Trigonal LiHgB2C2 from first principles

LiHgB2C2 was derived from LiAgB2C2 (P-3m1; itself made from LiBC by substitution) by replacing Ag by Hg.

VASP relaxed the cell in PBE, with PBE PAW potentials (Li_sv, B, C, Hg), a 520 eV cutoff, Gaussian smearing of 0.1 eV. A copy was also relaxed with the machine-learned potential MACE-MPA-0.

Computing times, on virtual CPUs of a shared server
Method | k-points | One run
PBE (VASP) | 16×16×5 | 2.2 min on 1 CPU
MACE-MPA-0 | n/a | under 1 s on 1 CPU
One run is the wall time to compute the 6-atom cell from scratch, at fixed geometry with those k-points, plus any analysis of its bands, orbitals and charges, which differs between methods.

The cell's proportions changed by 24% as it relaxed. A machine-learned potential finds that this structure, once disturbed, distorts and gains at least 72 meV per atom. The density of states is a broadened average over interpolated bands, and can be 20% or more from the value at the Fermi level itself. The formation energy's elemental references include diamond-cubic C.

Property | Method and value
Formation energy (eV/atom) | PBE gives 0.002, MACE-MPA-0 gives 0.007
Volume per atom (Å³) | PBE gives 10.83, MACE-MPA-0 gives 11.86
Bulk modulus (GPa) | MACE-MPA-0 gives 96
Density of states at E_F (states/eV per atom) | PBE gives 0.23

It has no band gap in PBE.

At 0 K, MACE-MPA-0 finds it unstable, with imaginary vibration at the zone centre (down to 53i cm⁻¹).

data_LiHgB2C2
_symmetry_space_group_name_H-M 'P-3m1'
_symmetry_Int_Tables_number 164
_cell_length_a 2.77
_cell_length_b 2.77
_cell_length_c 9.779
_cell_angle_alpha 90
_cell_angle_beta 90
_cell_angle_gamma 120
loop_
_atom_site_label
_atom_site_fract_x
_atom_site_fract_y
_atom_site_fract_z
Li1 0 0 0.5
B1 0.3333 0.6667 0.3201
C1 0.6667 0.3333 0.3243
Hg1 0 0 0